Relaxed structures: MnGaAl

In MnGaAl, one Mn atom in 12 was replaced by Fe or Mo. All runs used one cell of 36 atoms, in which the atoms and the lattice relaxed.

MnGaAl (Amm2), spin-polarized, relaxed in r2SCAN:
{"group": "Amm2", "cell": {"a": 4.305, "b": 5.259, "c": 8.606}, "sites": [["Al", "2a", 0, 0, 0.7483], ["Al", "2b", 0.5, 0, 0.5053], ["Ga", "2a", 0, 0, 0.2518], ["Ga", "2b", 0.5, 0, 0.9913], ["Mn", "4d", 0, 0.2477, 0.0002]]}

Fe substituting for Mn in MnGaAl (Amm2), 1 in 12, spin-polarized, relaxed in r2SCAN:
36
Lattice="0 -0.0061 8.6012 -8.6032 0 0 4.3016 -7.8754 4.3064" pbc="T T T"
Ga -4.302 -2.631 2.13
Ga 0 -2.621 2.146
Al -4.302 -0.009 2.164
Mn -4.302 -6.573 4.305
Mn 0 -6.578 4.303
Al -2.15 -5.249 4.255
Al 2.15 -5.249 4.255
Mn -4.302 -3.926 4.294
Mn 0 -3.922 4.302
Mn -4.302 -1.327 4.298
Mn 0 -1.308 4.303
Ga -2.151 -7.874 4.384
Ga 2.151 -7.874 4.384
Ga -6.458 -2.622 4.377
Ga -2.145 -2.622 4.377
Ga -4.302 -5.259 6.434
Ga 0 -5.255 6.439
Ga -4.302 -0.004 6.434
Al -4.302 -7.848 6.474
Al -4.302 -2.621 6.467
Al 0 -2.635 6.465
Al -2.149 -7.861 8.563
Al 2.149 -7.861 8.563
Fe -4.302 -6.572 8.606
Mn 0 -6.557 8.604
Mn -4.302 -3.973 8.598
Mn 0 -3.954 8.603
Al -6.449 -2.626 8.557
Al -2.154 -2.626 8.557
Mn -4.302 -1.313 8.6
Mn 0 -1.308 8.608
Ga -2.15 -5.269 8.678
Ga 2.15 -5.269 8.678
Ga -4.302 -7.877 10.753
Al -4.302 -5.288 10.764
Al 0 -5.251 10.771

Fe substituting for Mn in MnGaAl (Amm2), 1 in 12, spin-polarized, relaxed in PBEsol:
36
Lattice="0 -0.0014 8.3971 -8.403 0 0 4.2015 -7.8307 4.1999" pbc="T T T"
Ga -4.201 -2.613 2.08
Ga 0 -2.608 2.088
Ga -2.099 -7.829 4.246
Ga 2.099 -7.829 4.246
Mn -4.201 -6.538 4.199
Mn 0 -6.541 4.2
Al -2.098 -5.224 4.177
Al 2.098 -5.224 4.177
Mn -4.201 -3.901 4.198
Mn 0 -3.897 4.199
Ga -6.307 -2.607 4.243
Ga -2.096 -2.607 4.243
Mn -4.201 -1.322 4.2
Mn 0 -1.309 4.198
Al -4.202 -7.824 6.32
Al 0 -7.828 6.315
Ga -4.201 -5.224 6.288
Ga 0 -5.223 6.28
Al -4.201 -2.613 6.32
Al 0 -2.609 6.31
Ga 0 -0.001 6.283
Al -2.103 -7.823 8.38
Al 2.103 -7.823 8.38
Fe -4.202 -6.524 8.398
Mn 0 -6.511 8.398
Ga -2.106 -5.224 8.439
Ga 2.106 -5.224 8.439
Mn -4.201 -3.939 8.398
Mn 0 -3.929 8.396
Al -6.297 -2.614 8.377
Al -2.106 -2.614 8.377
Mn -4.201 -1.294 8.397
Mn 0 -1.295 8.398
Ga 0 -7.829 10.484
Al -4.201 -5.232 10.505
Al 0 -5.225 10.517

Fe substituting for Mn in MnGaAl (Amm2), 1 in 12, spin-polarized, relaxed in HSE06 (doubtful):
36
Lattice="0 -0.0131 8.9169 -8.8245 0 0 4.4122 -8.1785 4.4706" pbc="T T T"
Ga -4.412 -2.749 2.208
Ga 0 -2.709 2.246
Al -2.207 -5.461 4.107
Al 2.207 -5.461 4.107
Mn -4.412 -6.821 4.473
Mn 0 -6.822 4.475
Mn -4.412 -4.099 4.455
Mn 0 -4.081 4.472
Mn -4.412 -1.36 4.461
Mn 0 -1.319 4.49
Ga -2.207 -8.178 4.816
Ga 2.207 -8.178 4.816
Ga -6.622 -2.718 4.854
Ga -2.202 -2.718 4.854
Al 0 -8.175 6.712
Al -4.412 -8.133 6.74
Ga -4.412 -5.479 6.693
Ga 0 -5.459 6.692
Al -4.412 -2.744 6.704
Al 0 -2.727 6.709
Al -6.61 -2.754 8.545
Al -2.214 -2.754 8.545
Al -2.224 -8.136 8.606
Al 2.224 -8.136 8.606
Fe -4.412 -6.832 8.929
Mn 0 -6.816 8.933
Mn -4.412 -4.161 8.903
Mn 0 -4.112 8.932
Mn -4.412 -1.379 8.921
Mn 0 -1.366 8.936
Ga -2.221 -5.486 9.268
Ga 2.221 -5.486 9.268
Al -4.412 -5.518 11.134
Ga -4.412 -8.169 11.154
Ga 0 -8.186 11.154
Al 0 -5.469 11.171

Mo substituting for Mn in MnGaAl (Amm2), 1 in 12, spin-polarized, relaxed in r2SCAN:
36
Lattice="0 -0.003 8.6565 -8.6578 0 0 4.3289 -7.9389 4.331" pbc="T T T"
Ga 0 -2.662 2.133
Al 0 -0.009 2.148
Ga -4.329 -2.633 2.164
Al -4.329 -0.008 2.176
Mn -4.329 -6.63 4.33
Mn 0 -6.626 4.329
Al -2.168 -5.292 4.292
Al 2.168 -5.292 4.292
Mn -4.329 -3.97 4.322
Mn 0 -3.972 4.333
Mn 0 -1.394 4.336
Mn -4.329 -1.325 4.322
Al -6.457 -0.018 4.278
Al -2.201 -0.018 4.278
Ga -2.165 -7.935 4.397
Ga 2.165 -7.935 4.397
Ga -6.471 -2.666 4.406
Ga -2.186 -2.666 4.406
Ga -4.329 -5.267 6.438
Ga 0 -5.301 6.486
Al 0 -2.68 6.535
Al -4.329 -2.619 6.484
Ga 0 -0.029 6.518
Mn -4.329 -3.932 8.648
Al -6.512 -2.625 8.609
Al -2.146 -2.625 8.609
Mo -4.329 -6.608 8.659
Mn 0 -6.609 8.657
Ga -2.13 -5.273 8.734
Ga 2.13 -5.273 8.734
Mn 0 -3.996 8.662
Mn -4.329 -1.305 8.651
Mn 0 -1.303 8.662
Ga 0 -7.937 10.804
Al 0 -5.291 10.837
Al -4.329 -5.288 10.87

Mo substituting for Mn in MnGaAl (Amm2), 1 in 12, spin-polarized, relaxed in PBEsol:
36
Lattice="0 -0.0028 8.4718 -8.4784 0 0 4.2392 -7.8477 4.2385" pbc="T T T"
Ga -6.362 -0.003 0.044
Ga -2.117 -0.003 0.044
Ga -4.239 -2.606 2.084
Ga 0 -2.625 2.122
Al -4.239 -0.008 2.134
Al 0 -0.047 2.076
Mn 0 -6.557 4.237
Mn -4.239 -6.549 4.239
Al -2.118 -5.221 4.217
Al 2.118 -5.221 4.217
Mn -4.239 -3.881 4.234
Mn 0 -3.921 4.24
Mn -4.239 -1.353 4.232
Mn 0 -1.293 4.237
Al -6.296 -0.048 4.203
Al -2.182 -0.048 4.203
Ga -6.376 -2.623 4.286
Ga -2.102 -2.623 4.286
Ga -4.239 -5.194 6.287
Ga 0 -5.229 6.341
Ga -4.239 -0.005 6.332
Al -4.239 -2.61 6.385
Al 0 -2.623 6.358
Ga 0 -0.045 6.405
Al -6.343 -2.611 8.446
Al -2.135 -2.611 8.446
Mo -4.239 -6.543 8.475
Mn 0 -6.525 8.472
Ga -2.069 -5.197 8.53
Ga 2.069 -5.197 8.53
Mn -4.239 -3.953 8.473
Mn 0 -3.912 8.476
Mn -4.239 -1.277 8.468
Mn 0 -1.332 8.475
Al 0 -5.226 10.612
Al -4.239 -5.196 10.658

Mo substituting for Mn in MnGaAl (Amm2), 1 in 12, spin-polarized, relaxed in HSE06 (doubtful):
36
Lattice="0 -0.0012 8.9052 -8.8789 0 0 4.4395 -8.2145 4.4538" pbc="T T T"
Ga -4.439 -2.738 2.22
Ga 0 -2.744 2.209
Al -2.223 -5.492 4.263
Al 2.223 -5.492 4.263
Mn -4.439 -1.344 4.449
Mn -4.439 -6.854 4.456
Mn 0 -6.856 4.456
Mn -4.439 -4.135 4.458
Mn 0 -4.117 4.459
Mn 0 -1.439 4.468
Ga -2.224 -8.207 4.657
Ga 2.224 -8.207 4.657
Ga -6.645 -2.752 4.694
Ga -2.234 -2.752 4.694
Al -4.439 -8.201 6.717
Al 0 -8.203 6.696
Ga -4.439 -5.471 6.682
Ga 0 -5.49 6.677
Al 0 -2.763 6.709
Al -4.439 -2.714 6.68
Ga 0 -0.003 6.658
Al -6.667 -2.722 8.691
Al -2.212 -2.722 8.691
Al -2.238 -8.205 8.776
Al 2.238 -8.205 8.776
Mo -4.439 -6.843 8.906
Mn 0 -6.84 8.905
Mn -4.439 -4.055 8.893
Mn 0 -4.141 8.911
Mn -4.439 -1.355 8.904
Mn 0 -1.338 8.904
Ga -2.236 -5.469 9.054
Ga 2.236 -5.469 9.054
Ga 0 -8.203 11.112
Al -4.439 -5.489 11.123
Al 0 -5.494 11.144
